Relaxed structures: ZrWSn2S8

Shear strain was applied to ZrWSn2S8 between [010] and [001]. The strain is the decrease of the right angle between them, in hundredths of a radian. Indices refer to the conventional cell of the ordered crystal (C2/m). On the hexagonal axes of the simpler crystal in which Zr and Sn aren't told apart, [010] is of the type <11-20>. Only the atoms relaxed in the strained cells.

ZrWSn2S8 (C2/m), relaxed in LDA (GPAW):
{"group": "C2/m", "cell": {"a": 12.422, "b": 7.249, "c": 6.911, "beta": 123.02}, "sites": [["S", "4i", 0.228, 0.5, 0.7387], ["S", "4i", 0.2435, 0.5, 0.2257], ["S", "8j", 0.0011, 0.2576, 0.2653], ["Sn", "4f", 0.25, 0.25, 0.5], ["W", "2d", 0, 0.5, 0.5], ["Zr", "2b", 0, 0.5, 0]]}

ZrWSn2S8 (C2/m), +1.12% shear strain between [010] and [001], relaxed in r2SCAN (VASP):
{"group": "P-1", "cell": {"a": 7.149, "b": 7.325, "c": 7.364, "alpha": 60.86, "beta": 61.63, "gamma": 62.2}, "sites": [["S", "2i", 0.2335, 0.2564, 0.2602], ["S", "2i", 0.2669, 0.2612, 0.7317], ["S", "2i", 0.2713, 0.7317, 0.2617], ["S", "2i", 0.2719, 0.725, 0.7282], ["Sn", "1e", 0.5, 0.5, 0], ["Sn", "1f", 0.5, 0, 0.5], ["W", "1h", 0.5, 0.5, 0.5], ["Zr", "1g", 0, 0.5, 0.5]]}

ZrWSn2S8 (C2/m), +1.12% shear strain between [010] and [001], relaxed in LDA (GPAW):
{"group": "P-1", "cell": {"a": 6.911, "b": 7.172, "c": 7.21, "alpha": 60.54, "beta": 61.64, "gamma": 62.21}, "sites": [["S", "2i", 0.2257, 0.2543, 0.2586], ["S", "2i", 0.2612, 0.7262, 0.7298], ["S", "2i", 0.2629, 0.2562, 0.7413], ["S", "2i", 0.2677, 0.7413, 0.2567], ["Sn", "1e", 0.5, 0.5, 0], ["Sn", "1f", 0.5, 0, 0.5], ["W", "1h", 0.5, 0.5, 0.5], ["Zr", "1g", 0, 0.5, 0.5]]}

ZrWSn2S8 (C2/m), +2.25% shear strain between [010] and [001], relaxed in r2SCAN (VASP):
{"group": "P-1", "cell": {"a": 7.15, "b": 7.305, "c": 7.384, "alpha": 60.86, "beta": 61.34, "gamma": 62.49}, "sites": [["S", "2i", 0.2335, 0.2545, 0.2621], ["S", "2i", 0.2646, 0.2609, 0.7318], ["S", "2i", 0.2718, 0.7234, 0.7298], ["S", "2i", 0.2735, 0.7317, 0.2619], ["Sn", "1e", 0.5, 0.5, 0], ["Sn", "1f", 0.5, 0, 0.5], ["W", "1h", 0.5, 0.5, 0.5], ["Zr", "1g", 0, 0.5, 0.5]]}

ZrWSn2S8 (C2/m), +2.25% shear strain between [010] and [001], relaxed in LDA (GPAW):
{"group": "P-1", "cell": {"a": 6.911, "b": 7.153, "c": 7.22, "alpha": 92.9, "beta": 118.5, "gamma": 117.5}, "sites": [["S", "2i", 0.0018, 0.7441, 0.7413], ["S", "2i", 0.0072, 0.7243, 0.2684], ["S", "2i", 0.473, 0.7413, 0.743], ["S", "2i", 0.4864, 0.7478, 0.2607], ["Sn", "1b", 0, 0, 0.5], ["Sn", "1e", 0.5, 0.5, 0], ["W", "1g", 0, 0.5, 0.5], ["Zr", "1h", 0.5, 0.5, 0.5]]}

ZrWSn2S8 (C2/m), +3.38% shear strain between [010] and [001], relaxed in r2SCAN (VASP):
{"group": "P-1", "cell": {"a": 7.15, "b": 7.285, "c": 7.396, "alpha": 92.59, "beta": 118.83, "gamma": 117.22}, "sites": [["S", "2i", 0.0032, 0.2783, 0.7314], ["S", "2i", 0.0057, 0.2606, 0.2682], ["S", "2i", 0.4622, 0.7317, 0.7379], ["S", "2i", 0.4975, 0.7474, 0.2641], ["Sn", "1b", 0, 0, 0.5], ["Sn", "1e", 0.5, 0.5, 0], ["W", "1g", 0, 0.5, 0.5], ["Zr", "1h", 0.5, 0.5, 0.5]]}

ZrWSn2S8 (C2/m), +3.38% shear strain between [010] and [001], relaxed in LDA (GPAW):
{"group": "P-1", "cell": {"a": 6.912, "b": 7.134, "c": 7.2, "alpha": 93.22, "beta": 118.22, "gamma": 117.21}, "sites": [["S", "2i", 0.0006, 0.2556, 0.2587], ["S", "2i", 0.0055, 0.7225, 0.2666], ["S", "2i", 0.4703, 0.7413, 0.7428], ["S", "2i", 0.4885, 0.7499, 0.2628], ["Sn", "1b", 0, 0, 0.5], ["Sn", "1e", 0.5, 0.5, 0], ["W", "1g", 0, 0.5, 0.5], ["Zr", "1h", 0.5, 0.5, 0.5]]}
